Relaxed structures: CeAgGe

Superlattices of CeAgGe and CeAuGe were built with (0001) interfaces. Each has n planes of Ag and then n of Au, and n was varied. Each stands free: its atoms and lattice relaxed, so the two kinds of layer share one in-plane lattice. The two pure crystals are given unstrained, in the same structure.

CeAgGe (P63mc), spin-polarized, relaxed in PBEsol (VASP):
{"group": "P6_3mc", "cell": {"a": 4.498, "c": 7.354}, "sites": [["Ag", "2b", "1/3", "2/3", 0.2422], ["Ce", "2a", 0, 0, 0.0122], ["Ge", "2b", "1/3", "2/3", 0.7858]]}

CeAuGe (P63mc), spin-polarized, relaxed in PBEsol (VASP):
{"group": "P6_3mc", "cell": {"a": 4.399, "c": 7.772}, "sites": [["Au", "2b", "1/3", "2/3", 0.2432], ["Ce", "2a", 0, 0, 0.0127], ["Ge", "2b", "1/3", "2/3", 0.7841]]}
